Triclinic RbAlBrCl5 from first principles

This crystal was built from RbGaBr6 (P1) by replacing Ga by Al, then replacing 83.3% of the Br by Cl in an ordered pattern.

How was it computed?
Our DFT code relaxed the cell in r2SCAN, with our DFT code's soft PAW datasets, plane waves to 500 eV, Gaussian smearing of 0.02 eV. That geometry also served for the hybrid HSE06 (our DFT code).

Computing times, on virtual CPUs of a shared AMD EPYC server
Method | k-points | One run
r2SCAN (our DFT code) | 6×4×4 | 1.8 min on 1 CPU
r2SCAN+D3(BJ)-ATM (our DFT code) | 6×4×4 | 74 s on 1 CPU
HSE06 (our DFT code) | 4×2×2 | 66 s on 1 CPU
DD-r2SCANH (our DFT code) | 4×2×2 | 2.4 min on 1 CPU
One run is the wall time to compute the 8-atom cell from scratch, at fixed geometry with those k-points, plus any analysis of its bands, orbitals and charges, which differs between methods. One run of DD-r2SCANH (our DFT code) leaves out the run for its permittivity.

The formation energy's elemental references include the Br2 molecule.

Where are the atoms?
The crystal is triclinic (P1). Its primitive cell in JSON:
{"lattice_angstrom": [[5.672, 1.6569, 1.2015], [2.4437, 7.4411, 0.4916], [4.0962, 1.0999, 8.021]], "species": ["Al", "Cl", "Cl", "Cl", "Cl", "Cl", "Br", "Rb"], "fractional": [[0.0743, 0.1462, 0.4595], [0.4293, 0.1416, 0.4634], [0.3412, 0.9496, 0.2188], [0.6624, 0.5693, 0.8582], [0.7759, 0.0486, 0.7271], [0.7507, 0.4595, 0.4292], [0.2385, 0.5265, 0.1178], [0.0328, 0.0658, 0.9662]]}

What does the calculation predict?
Property | Method and value
Band gap (eV) | r2SCAN gives 2.96, HSE06 gives 4.03
Formation energy (eV/atom) | r2SCAN gives −1.564
Volume per atom (Å³) | r2SCAN gives 34.12

In r2SCAN the gap is nearly direct; the valence edge is mainly Br p and Cl p; the conduction edge is mainly Br p and Cl p. The hybrid DD-r2SCANH in our DFT code disagrees on the band gap, giving 6.33 eV. VdW-DF3-opt1 in the program Quantum ESPRESSO disagrees on the volume per atom, giving 30.70 Å³.

What is known of its stability?
At 0 K, r2SCAN finds a vibration that is very soft or unstable. Its r2SCAN energy of mixing from RbAlBr6 and RbAlCl6 in the P1 structure is −56 meV/atom.